Relaxed structures: Pd5NiGe4

A uniaxial stress strained Pd5NiGe4 along [100]. Positive strain is tensile. Indices refer to the conventional cell of the ordered crystal (Pm). The atoms and the rest of the lattice relaxed, so that the only stress is the imposed one.

Pd5NiGe4 (Pm), relaxed in r2SCAN:
{"group": "Pm", "cell": {"a": 6.559, "b": 3.237, "c": 7.332, "beta": 90.93}, "sites": [["Ge", "1a", 0.0509, 0, 0.0921], ["Ge", "1a", 0.4961, 0, 0.2597], ["Ge", "1b", 0.4868, 0.5, 0.7763], ["Ge", "1b", 0.9637, 0.5, 0.588], ["Ni", "1b", 0.3214, 0.5, 0.0665], ["Pd", "1a", 0.1671, 0, 0.7752], ["Pd", "1a", 0.6754, 0, 0.5677], ["Pd", "1a", 0.6834, 0, 0.9726], ["Pd", "1b", 0.3142, 0.5, 0.466], ["Pd", "1b", 0.841, 0.5, 0.2692]]}

Pd5NiGe4 (Pm), relaxed in HSE06:
{"group": "Pm", "cell": {"a": 6.575, "b": 3.19, "c": 7.324, "beta": 90.8}, "sites": [["Ge", "1a", 0.0567, 0, 0.0988], ["Ge", "1a", 0.5024, 0, 0.2567], ["Ge", "1b", 0.4827, 0.5, 0.7734], ["Ge", "1b", 0.9583, 0.5, 0.5936], ["Ni", "1b", 0.3279, 0.5, 0.0651], ["Pd", "1a", 0.1658, 0, 0.7786], ["Pd", "1a", 0.6685, 0, 0.5655], ["Pd", "1a", 0.6901, 0, 0.9684], ["Pd", "1b", 0.3062, 0.5, 0.4611], ["Pd", "1b", 0.8415, 0.5, 0.272]]}

Pd5NiGe4 (Pm), relaxed in HSE12s:
{"group": "Pm", "cell": {"a": 6.561, "b": 3.185, "c": 7.308, "beta": 90.79}, "sites": [["Ge", "1a", 0.0576, 0, 0.1001], ["Ge", "1a", 0.503, 0, 0.256], ["Ge", "1b", 0.4821, 0.5, 0.7734], ["Ge", "1b", 0.9579, 0.5, 0.5942], ["Ni", "1b", 0.3281, 0.5, 0.0657], ["Pd", "1a", 0.166, 0, 0.7788], ["Pd", "1a", 0.6681, 0, 0.5655], ["Pd", "1a", 0.6905, 0, 0.9674], ["Pd", "1b", 0.3058, 0.5, 0.4605], ["Pd", "1b", 0.8409, 0.5, 0.2718]]}

Pd5NiGe4 (Pm), -1.5% uniaxial strain along [100], relaxed in r2SCAN:
{"group": "Pm", "cell": {"a": 6.461, "b": 3.289, "c": 7.325, "beta": 90.89}, "sites": [["Ge", "1a", 0.0513, 0, 0.0927], ["Ge", "1a", 0.4941, 0, 0.26], ["Ge", "1b", 0.4884, 0.5, 0.7766], ["Ge", "1b", 0.9635, 0.5, 0.5885], ["Ni", "1b", 0.3206, 0.5, 0.0666], ["Pd", "1a", 0.1661, 0, 0.7743], ["Pd", "1a", 0.6766, 0, 0.568], ["Pd", "1a", 0.6821, 0, 0.9725], ["Pd", "1b", 0.3163, 0.5, 0.4658], ["Pd", "1b", 0.841, 0.5, 0.2684]]}

Pd5NiGe4 (Pm), -1.5% uniaxial strain along [100], relaxed in PBEsol:
{"group": "Pm", "cell": {"a": 6.505, "b": 3.192, "c": 7.297, "beta": 90.88}, "sites": [["Ge", "1a", 0.0565, 0, 0.0997], ["Ge", "1a", 0.5009, 0, 0.2565], ["Ge", "1b", 0.4845, 0.5, 0.7735], ["Ge", "1b", 0.9584, 0.5, 0.5943], ["Ni", "1b", 0.3281, 0.5, 0.0641], ["Pd", "1a", 0.1666, 0, 0.779], ["Pd", "1a", 0.6677, 0, 0.5652], ["Pd", "1a", 0.6922, 0, 0.968], ["Pd", "1b", 0.3056, 0.5, 0.4606], ["Pd", "1b", 0.8394, 0.5, 0.2724]]}

Pd5NiGe4 (Pm), -1.5% uniaxial strain along [100], relaxed in HSE06:
{"group": "Pm", "cell": {"a": 6.477, "b": 3.233, "c": 7.327, "beta": 90.92}, "sites": [["Ge", "1a", 0.0567, 0, 0.0993], ["Ge", "1a", 0.5007, 0, 0.2569], ["Ge", "1b", 0.4845, 0.5, 0.7734], ["Ge", "1b", 0.9584, 0.5, 0.594], ["Ni", "1b", 0.3272, 0.5, 0.0649], ["Pd", "1a", 0.1655, 0, 0.7782], ["Pd", "1a", 0.6698, 0, 0.5658], ["Pd", "1a", 0.6886, 0, 0.9685], ["Pd", "1b", 0.3075, 0.5, 0.4609], ["Pd", "1b", 0.8412, 0.5, 0.2714]]}

Pd5NiGe4 (Pm), -1.5% uniaxial strain along [100], relaxed in HSE12s:
{"group": "Pm", "cell": {"a": 6.464, "b": 3.228, "c": 7.309, "beta": 90.91}, "sites": [["Ge", "1a", 0.0577, 0, 0.1008], ["Ge", "1a", 0.5013, 0, 0.2561], ["Ge", "1b", 0.4839, 0.5, 0.7732], ["Ge", "1b", 0.9579, 0.5, 0.5948], ["Ni", "1b", 0.3275, 0.5, 0.0654], ["Pd", "1a", 0.1659, 0, 0.7785], ["Pd", "1a", 0.6692, 0, 0.5657], ["Pd", "1a", 0.6891, 0, 0.9675], ["Pd", "1b", 0.3068, 0.5, 0.46], ["Pd", "1b", 0.8405, 0.5, 0.2713]]}

Pd5NiGe4 (Pm), -0.75% uniaxial strain along [100], relaxed in r2SCAN:
{"group": "Pm", "cell": {"a": 6.51, "b": 3.263, "c": 7.329, "beta": 90.91}, "sites": [["Ge", "1a", 0.051, 0, 0.0923], ["Ge", "1a", 0.495, 0, 0.2599], ["Ge", "1b", 0.4876, 0.5, 0.7765], ["Ge", "1b", 0.9637, 0.5, 0.5882], ["Ni", "1b", 0.321, 0.5, 0.0666], ["Pd", "1a", 0.1665, 0, 0.7747], ["Pd", "1a", 0.6761, 0, 0.5678], ["Pd", "1a", 0.6827, 0, 0.9726], ["Pd", "1b", 0.3154, 0.5, 0.466], ["Pd", "1b", 0.841, 0.5, 0.2687]]}

Pd5NiGe4 (Pm), -0.75% uniaxial strain along [100], relaxed in PBEsol:
{"group": "Pm", "cell": {"a": 6.555, "b": 3.168, "c": 7.299, "beta": 90.96}, "sites": [["Ge", "1a", 0.0563, 0, 0.0994], ["Ge", "1a", 0.5019, 0, 0.2565], ["Ge", "1b", 0.4837, 0.5, 0.7735], ["Ge", "1b", 0.9586, 0.5, 0.5938], ["Ni", "1b", 0.3283, 0.5, 0.0641], ["Pd", "1a", 0.167, 0, 0.7793], ["Pd", "1a", 0.6675, 0, 0.5652], ["Pd", "1a", 0.6924, 0, 0.9682], ["Pd", "1b", 0.3048, 0.5, 0.4607], ["Pd", "1b", 0.8395, 0.5, 0.2726]]}

Pd5NiGe4 (Pm), -0.75% uniaxial strain along [100], relaxed in HSE06:
{"group": "Pm", "cell": {"a": 6.527, "b": 3.209, "c": 7.329, "beta": 90.86}, "sites": [["Ge", "1a", 0.0567, 0, 0.0991], ["Ge", "1a", 0.5016, 0, 0.2568], ["Ge", "1b", 0.4835, 0.5, 0.7734], ["Ge", "1b", 0.9584, 0.5, 0.5936], ["Ni", "1b", 0.3277, 0.5, 0.065], ["Pd", "1a", 0.1654, 0, 0.7785], ["Pd", "1a", 0.6691, 0, 0.5657], ["Pd", "1a", 0.6894, 0, 0.9684], ["Pd", "1b", 0.3068, 0.5, 0.461], ["Pd", "1b", 0.8413, 0.5, 0.2717]]}

Pd5NiGe4 (Pm), -0.75% uniaxial strain along [100], relaxed in HSE12s:
{"group": "Pm", "cell": {"a": 6.514, "b": 3.203, "c": 7.312, "beta": 90.85}, "sites": [["Ge", "1a", 0.0577, 0, 0.1004], ["Ge", "1a", 0.5022, 0, 0.2561], ["Ge", "1b", 0.4829, 0.5, 0.7734], ["Ge", "1b", 0.958, 0.5, 0.5943], ["Ni", "1b", 0.3279, 0.5, 0.0655], ["Pd", "1a", 0.1658, 0, 0.7787], ["Pd", "1a", 0.6685, 0, 0.5656], ["Pd", "1a", 0.6899, 0, 0.9675], ["Pd", "1b", 0.3063, 0.5, 0.4603], ["Pd", "1b", 0.8407, 0.5, 0.2715]]}

Pd5NiGe4 (Pm), +0.75% uniaxial strain along [100], relaxed in r2SCAN:
{"group": "Pm", "cell": {"a": 6.608, "b": 3.214, "c": 7.333, "beta": 90.96}, "sites": [["Ge", "1a", 0.0506, 0, 0.0919], ["Ge", "1a", 0.497, 0, 0.2596], ["Ge", "1b", 0.4859, 0.5, 0.7763], ["Ge", "1b", 0.964, 0.5, 0.5876], ["Ni", "1b", 0.3215, 0.5, 0.0666], ["Pd", "1a", 0.1675, 0, 0.7756], ["Pd", "1a", 0.6751, 0, 0.5677], ["Pd", "1a", 0.6838, 0, 0.9725], ["Pd", "1b", 0.3134, 0.5, 0.4661], ["Pd", "1b", 0.841, 0.5, 0.2693]]}

Pd5NiGe4 (Pm), +0.75% uniaxial strain along [100], relaxed in PBEsol:
{"group": "Pm", "cell": {"a": 6.654, "b": 3.125, "c": 7.297, "beta": 91.04}, "sites": [["Ge", "1a", 0.0552, 0, 0.0983], ["Ge", "1a", 0.5031, 0, 0.257], ["Ge", "1b", 0.4825, 0.5, 0.7735], ["Ge", "1b", 0.9597, 0.5, 0.5926], ["Ni", "1b", 0.3279, 0.5, 0.0644], ["Pd", "1a", 0.1684, 0, 0.7795], ["Pd", "1a", 0.6679, 0, 0.5655], ["Pd", "1a", 0.6921, 0, 0.9686], ["Pd", "1b", 0.304, 0.5, 0.4612], ["Pd", "1b", 0.8392, 0.5, 0.2727]]}

Pd5NiGe4 (Pm), +0.75% uniaxial strain along [100], relaxed in HSE06:
{"group": "Pm", "cell": {"a": 6.625, "b": 3.172, "c": 7.319, "beta": 90.77}, "sites": [["Ge", "1a", 0.0565, 0, 0.0986], ["Ge", "1a", 0.5031, 0, 0.2567], ["Ge", "1b", 0.4818, 0.5, 0.7735], ["Ge", "1b", 0.9584, 0.5, 0.5933], ["Ni", "1b", 0.328, 0.5, 0.0653], ["Pd", "1a", 0.166, 0, 0.7787], ["Pd", "1a", 0.6682, 0, 0.5655], ["Pd", "1a", 0.6906, 0, 0.9683], ["Pd", "1b", 0.3058, 0.5, 0.4614], ["Pd", "1b", 0.8415, 0.5, 0.2721]]}

Pd5NiGe4 (Pm), +0.75% uniaxial strain along [100], relaxed in HSE12s:
{"group": "Pm", "cell": {"a": 6.612, "b": 3.167, "c": 7.302, "beta": 90.76}, "sites": [["Ge", "1a", 0.0574, 0, 0.0998], ["Ge", "1a", 0.5037, 0, 0.2559], ["Ge", "1b", 0.4812, 0.5, 0.7734], ["Ge", "1b", 0.958, 0.5, 0.5939], ["Ni", "1b", 0.3282, 0.5, 0.0659], ["Pd", "1a", 0.1663, 0, 0.7789], ["Pd", "1a", 0.6677, 0, 0.5655], ["Pd", "1a", 0.6909, 0, 0.9674], ["Pd", "1b", 0.3054, 0.5, 0.4607], ["Pd", "1b", 0.8411, 0.5, 0.2719]]}

Pd5NiGe4 (Pm), +1.5% uniaxial strain along [100], relaxed in r2SCAN:
{"group": "Pm", "cell": {"a": 6.657, "b": 3.189, "c": 7.335, "beta": 91.01}, "sites": [["Ge", "1a", 0.0504, 0, 0.0916], ["Ge", "1a", 0.498, 0, 0.2597], ["Ge", "1b", 0.4851, 0.5, 0.7761], ["Ge", "1b", 0.9642, 0.5, 0.5874], ["Ni", "1b", 0.3218, 0.5, 0.0666], ["Pd", "1a", 0.1681, 0, 0.776], ["Pd", "1a", 0.6748, 0, 0.5676], ["Pd", "1a", 0.6841, 0, 0.9726], ["Pd", "1b", 0.3125, 0.5, 0.4661], ["Pd", "1b", 0.8411, 0.5, 0.2696]]}

Pd5NiGe4 (Pm), +1.5% uniaxial strain along [100], relaxed in PBEsol:
{"group": "Pm", "cell": {"a": 6.703, "b": 3.107, "c": 7.293, "beta": 91.07}, "sites": [["Ge", "1a", 0.0545, 0, 0.0976], ["Ge", "1a", 0.5035, 0, 0.2573], ["Ge", "1b", 0.4821, 0.5, 0.7736], ["Ge", "1b", 0.9604, 0.5, 0.592], ["Ni", "1b", 0.3274, 0.5, 0.0647], ["Pd", "1a", 0.1692, 0, 0.7795], ["Pd", "1a", 0.6684, 0, 0.5658], ["Pd", "1a", 0.6917, 0, 0.9689], ["Pd", "1b", 0.304, 0.5, 0.4614], ["Pd", "1b", 0.8389, 0.5, 0.2726]]}

Pd5NiGe4 (Pm), +1.5% uniaxial strain along [100], relaxed in HSE06:
{"group": "Pm", "cell": {"a": 6.675, "b": 3.155, "c": 7.313, "beta": 90.78}, "sites": [["Ge", "1a", 0.0563, 0, 0.0984], ["Ge", "1a", 0.5037, 0, 0.2567], ["Ge", "1b", 0.4812, 0.5, 0.7736], ["Ge", "1b", 0.9586, 0.5, 0.5929], ["Ni", "1b", 0.328, 0.5, 0.0655], ["Pd", "1a", 0.1664, 0, 0.7788], ["Pd", "1a", 0.6681, 0, 0.5655], ["Pd", "1a", 0.6906, 0, 0.9683], ["Pd", "1b", 0.3056, 0.5, 0.4616], ["Pd", "1b", 0.8414, 0.5, 0.272]]}

Pd5NiGe4 (Pm), +1.5% uniaxial strain along [100], relaxed in HSE12s:
{"group": "Pm", "cell": {"a": 6.661, "b": 3.15, "c": 7.296, "beta": 90.76}, "sites": [["Ge", "1a", 0.0572, 0, 0.0996], ["Ge", "1a", 0.5044, 0, 0.256], ["Ge", "1b", 0.4805, 0.5, 0.7735], ["Ge", "1b", 0.9582, 0.5, 0.5936], ["Ni", "1b", 0.3282, 0.5, 0.0661], ["Pd", "1a", 0.1667, 0, 0.7789], ["Pd", "1a", 0.6676, 0, 0.5655], ["Pd", "1a", 0.691, 0, 0.9674], ["Pd", "1b", 0.3052, 0.5, 0.4609], ["Pd", "1b", 0.8411, 0.5, 0.2719]]}

Pd5NiGe4 (Pm), +1.5% uniaxial strain along [100], other dimensions held, relaxed in r2SCAN:
{"group": "Pm", "cell": {"a": 6.657, "b": 3.238, "c": 7.332, "beta": 90.94}, "sites": [["Ge", "1a", 0.0476, 0, 0.0892], ["Ge", "1a", 0.4946, 0, 0.261], ["Ge", "1b", 0.4874, 0.5, 0.7772], ["Ge", "1b", 0.9663, 0.5, 0.5857], ["Ni", "1b", 0.3184, 0.5, 0.0674], ["Pd", "1a", 0.1693, 0, 0.7741], ["Pd", "1a", 0.6785, 0, 0.5682], ["Pd", "1a", 0.6802, 0, 0.9742], ["Pd", "1b", 0.3169, 0.5, 0.4681], ["Pd", "1b", 0.8408, 0.5, 0.268]]}

Pd5NiGe4 (Pm), +1.5% uniaxial strain along [100], other dimensions held, relaxed in PBEsol:
{"group": "Pm", "cell": {"a": 6.703, "b": 3.145, "c": 7.299, "beta": 91.02}, "sites": [["Ge", "1a", 0.0516, 0, 0.0948], ["Ge", "1a", 0.5005, 0, 0.2586], ["Ge", "1b", 0.4843, 0.5, 0.7744], ["Ge", "1b", 0.9626, 0.5, 0.5901], ["Ni", "1b", 0.3245, 0.5, 0.0653], ["Pd", "1a", 0.1708, 0, 0.7778], ["Pd", "1a", 0.6716, 0, 0.5664], ["Pd", "1a", 0.6876, 0, 0.9708], ["Pd", "1b", 0.3082, 0.5, 0.4637], ["Pd", "1b", 0.8382, 0.5, 0.2713]]}

Pd5NiGe4 (Pm), +1.5% uniaxial strain along [100], other dimensions held, relaxed in HSE06:
{"group": "Pm", "cell": {"a": 6.675, "b": 3.189, "c": 7.325, "beta": 90.82}, "sites": [["Ge", "1a", 0.0535, 0, 0.0957], ["Ge", "1a", 0.501, 0, 0.2582], ["Ge", "1b", 0.4832, 0.5, 0.7742], ["Ge", "1b", 0.961, 0.5, 0.5909], ["Ni", "1b", 0.3251, 0.5, 0.066], ["Pd", "1a", 0.1679, 0, 0.7773], ["Pd", "1a", 0.6715, 0, 0.5663], ["Pd", "1a", 0.6862, 0, 0.9703], ["Pd", "1b", 0.3094, 0.5, 0.4636], ["Pd", "1b", 0.8412, 0.5, 0.2708]]}

Pd5NiGe4 (Pm), +1.5% uniaxial strain along [100], other dimensions held, relaxed in HSE12s:
{"group": "Pm", "cell": {"a": 6.661, "b": 3.184, "c": 7.308, "beta": 90.8}, "sites": [["Ge", "1a", 0.0544, 0, 0.0969], ["Ge", "1a", 0.5017, 0, 0.2574], ["Ge", "1b", 0.4825, 0.5, 0.7741], ["Ge", "1b", 0.9606, 0.5, 0.5915], ["Ni", "1b", 0.3253, 0.5, 0.0667], ["Pd", "1a", 0.168, 0, 0.7775], ["Pd", "1a", 0.671, 0, 0.5663], ["Pd", "1a", 0.6866, 0, 0.9693], ["Pd", "1b", 0.3091, 0.5, 0.4629], ["Pd", "1b", 0.8407, 0.5, 0.2706]]}
